Relaxed structures: Ag2CuSnSe4

Films of Ag2CuSnSe4 with (100) faces were cut to different thicknesses. Each has the bulk's composition, and bare surfaces. The in-plane lattice was held at the bulk's, and all atoms relaxed.

The (100) surface of Ag2CuSnSe4 (I-4), 5.9 Å film, relaxed in r2SCAN:
16
Lattice="11.4691 0 0 0 5.9617 0 0 0 18.6959" pbc="T T F"
Se 11.313 1.219 6.268
Se 1.185 5.277 6.806
Ag 9.18 0.721 7.545
Cu 11.365 2.793 8.037
Sn 2.854 0.625 8.362
Ag 4.886 2.677 8.606
Se 6.895 1.085 8.746
Se 9.667 4.231 8.85
Se 3.933 4.711 9.845
Se 1.16 1.896 9.95
Ag 10.621 0.304 10.09
Sn 8.588 2.356 10.334
Cu 5.63 0.187 10.659
Ag 3.446 2.26 11.151
Se 6.919 3.666 11.89
Se 5.578 1.761 12.427

The (100) surface of Ag2CuSnSe4 (I-4), 5.9 Å film, relaxed in PBEsol:
16
Lattice="11.4569 0 0 0 5.8757 0 0 0 18.6959" pbc="T T F"
Se 11.266 1.202 6.448
Se 1.13 5.095 6.908
Ag 9.112 0.712 7.596
Cu 0.123 3.039 8.012
Sn 2.829 0.616 8.408
Ag 4.863 2.597 8.621
Se 6.845 1.011 8.731
Se 9.661 4.211 8.817
Se 3.932 4.602 9.879
Se 1.116 1.927 9.965
Ag 10.592 0.341 10.075
Sn 8.557 2.322 10.288
Cu 5.851 5.774 10.684
Ag 3.384 2.226 11.1
Se 6.858 3.719 11.788
Se 5.537 1.736 12.248

The (100) surface of Ag2CuSnSe4 (I-4), 8.8 Å film, relaxed in r2SCAN:
24
Lattice="11.4691 0 0 0 5.9617 0 0 0 21.6319" pbc="T T F"
Se 10.97 1.036 6.203
Se 0.755 4.945 6.466
Sn 2.808 0.458 7.483
Cu 11.369 2.836 7.828
Ag 9.358 0.768 8.144
Ag 5.491 3.039 8.907
Se 10.018 4.291 9.16
Se 1.301 1.633 9.314
Se 7.157 1.287 9.421
Se 3.967 4.897 9.353
Cu 5.59 0 10.816
Ag 11.335 0 10.816
Ag 2.961 2.981 10.816
Sn 8.558 2.981 10.816
Se 7.157 4.675 12.211
Se 3.967 1.065 12.279
Se 1.301 4.329 12.318
Se 10.018 1.671 12.472
Ag 5.491 2.923 12.725
Ag 9.358 5.194 13.488
Cu 11.369 3.125 13.804
Sn 2.808 5.504 14.148
Se 0.755 1.017 15.166
Se 10.97 4.925 15.429

The (100) surface of Ag2CuSnSe4 (I-4), 8.8 Å film, relaxed in PBEsol:
24
Lattice="11.4569 0 0 0 5.8757 0 0 0 21.6319" pbc="T T F"
Se 10.988 1.002 6.293
Se 0.76 4.794 6.529
Sn 2.77 0.466 7.538
Cu 11.407 2.837 7.869
Ag 9.469 0.808 8.294
Ag 5.457 2.958 9.004
Se 9.983 4.233 9.16
Se 7.146 1.223 9.37
Se 1.255 1.591 9.396
Se 3.971 4.829 9.41
Cu 5.628 0 10.816
Ag 11.205 0 10.816
Ag 2.942 2.938 10.816
Sn 8.484 2.938 10.816
Se 3.971 1.046 12.222
Se 1.255 4.285 12.236
Se 7.146 4.652 12.262
Se 9.983 1.643 12.472
Ag 5.457 2.917 12.628
Ag 9.469 5.068 13.338
Cu 11.407 3.038 13.763
Sn 2.77 5.409 14.094
Se 0.76 1.081 15.102
Se 10.988 4.874 15.339

The (100) surface of Ag2CuSnSe4 (I-4), 11.7 Å film, relaxed in r2SCAN:
32
Lattice="11.4691 0 0 0 5.9617 0 0 0 24.5678" pbc="T T F"
Se 10.99 0.957 6.143
Se 0.844 4.945 6.54
Sn 2.847 0.413 7.649
Cu 11.335 2.726 7.77
Ag 9.327 0.711 8.037
Ag 5.53 2.966 8.878
Se 9.961 4.215 9.042
Se 1.345 1.718 9.34
Se 7.193 1.194 9.397
Se 4.005 4.812 9.436
Ag 11.287 5.899 10.544
Sn 8.566 2.911 10.789
Cu 5.667 5.835 10.809
Ag 2.862 2.998 11.011
Se 7.001 4.39 12.168
Se 4.462 1.379 12.286
Se 10.197 1.601 12.282
Se 1.267 4.552 12.4
Ag 8.596 5.945 13.557
Sn 2.831 0.07 13.779
Cu 11.401 3.108 13.759
Ag 5.553 3.044 14.024
Se 9.74 4.131 15.132
Se 7.079 1.263 15.227
Se 1.458 1.787 15.171
Se 4.226 4.728 15.526
Ag 11.265 0.014 15.69
Ag 3.592 2.27 16.531
Cu 5.601 0.255 16.798
Sn 8.582 2.568 16.918
Se 6.578 3.998 18.028
Se 5.255 2.024 18.425

The (100) surface of Ag2CuSnSe4 (I-4), 11.7 Å film, relaxed in PBEsol:
32
Lattice="11.4569 0 0 0 5.8757 0 0 0 24.5678" pbc="T T F"
Se 10.959 0.909 6.246
Se 0.805 4.774 6.615
Sn 2.803 0.4 7.663
Cu 11.346 2.728 7.811
Ag 9.391 0.743 8.193
Ag 5.564 2.963 9.007
Se 9.949 4.17 9.088
Se 7.195 1.17 9.424
Se 1.299 1.67 9.396
Se 4.01 4.77 9.498
Ag 11.253 5.802 10.588
Cu 5.69 5.768 10.835
Sn 8.545 2.878 10.854
Ag 2.862 2.941 10.952
Se 4.464 1.404 12.241
Se 6.979 4.376 12.245
Se 10.192 1.534 12.327
Se 1.25 4.438 12.323
Ag 8.591 5.873 13.616
Sn 2.816 0.06 13.714
Cu 11.418 3.046 13.733
Ag 5.525 3.011 13.98
Se 1.466 1.768 15.144
Se 9.738 4.043 15.07
Se 7.028 1.268 15.172
Se 4.22 4.643 15.48
Ag 11.292 5.85 15.56
Ag 3.663 2.195 16.375
Cu 5.618 0.21 16.757
Sn 8.532 2.538 16.905
Se 6.533 4.04 17.953
Se 5.23 2.028 18.321

The (100) surface of Ag2CuSnSe4 (I-4), 14.7 Å film, relaxed in r2SCAN:
40
Lattice="11.4691 0 0 0 5.9617 0 0 0 27.5038" pbc="T T F"
Se 10.953 0.968 6.13
Se 0.785 4.927 6.468
Sn 2.81 0.434 7.514
Cu 11.336 2.756 7.751
Ag 9.328 0.712 8.055
Ag 5.561 3.036 8.866
Se 10.017 4.239 9.079
Se 1.326 1.675 9.288
Se 3.985 4.858 9.326
Se 7.205 1.258 9.399
Ag 11.368 5.893 10.644
Cu 5.669 5.824 10.712
Sn 8.606 2.944 10.812
Ag 2.917 2.997 10.862
Se 7.066 4.509 12.136
Se 4.396 1.32 12.193
Se 10.148 1.568 12.337
Se 1.313 4.425 12.372
Sn 2.829 0 13.752
Ag 8.546 0 13.752
Ag 5.653 2.981 13.752
Cu 11.452 2.981 13.752
Se 1.313 1.537 15.132
Se 10.148 4.394 15.167
Se 4.396 4.642 15.311
Se 7.066 1.453 15.368
Ag 2.917 2.965 16.642
Sn 8.606 3.018 16.692
Cu 5.669 0.137 16.792
Ag 11.368 0.069 16.86
Se 7.205 4.704 18.105
Se 3.985 1.104 18.178
Se 1.326 4.287 18.216
Se 10.017 1.723 18.425
Ag 5.561 2.925 18.638
Ag 9.328 5.25 19.449
Cu 11.336 3.206 19.753
Sn 2.81 5.528 19.99
Se 0.785 1.035 21.036
Se 10.953 4.993 21.374

The (100) surface of Ag2CuSnSe4 (I-4), 14.7 Å film, relaxed in PBEsol:
40
Lattice="11.4569 0 0 0 5.8757 0 0 0 27.5038" pbc="T T F"
Se 10.93 0.931 6.259
Se 0.753 4.768 6.562
Sn 2.758 0.434 7.56
Cu 11.352 2.753 7.824
Ag 9.386 0.745 8.225
Ag 5.592 3.054 9.038
Se 10.008 4.2 9.144
Se 7.197 1.237 9.441
Se 1.283 1.631 9.384
Se 3.965 4.817 9.414
Ag 11.328 5.789 10.708
Cu 5.679 5.75 10.75
Ag 2.91 2.941 10.853
Sn 8.59 2.904 10.884
Se 4.404 1.338 12.186
Se 7.035 4.476 12.209
Se 10.161 1.516 12.394
Se 1.314 4.339 12.351
Sn 2.835 0 13.752
Ag 8.547 0 13.752
Cu 0.011 2.938 13.752
Ag 5.643 2.938 13.752
Se 10.161 4.36 15.109
Se 1.314 1.537 15.153
Se 7.035 1.4 15.295
Se 4.404 4.538 15.318
Sn 8.59 2.972 16.619
Ag 2.91 2.934 16.651
Cu 5.679 0.126 16.753
Ag 11.328 0.087 16.796
Se 3.965 1.059 18.09
Se 1.283 4.245 18.12
Se 7.197 4.639 18.063
Se 10.008 1.676 18.36
Ag 5.592 2.822 18.466
Ag 9.386 5.131 19.278
Cu 11.352 3.123 19.68
Sn 2.758 5.442 19.944
Se 0.753 1.108 20.941
Se 10.93 4.945 21.245
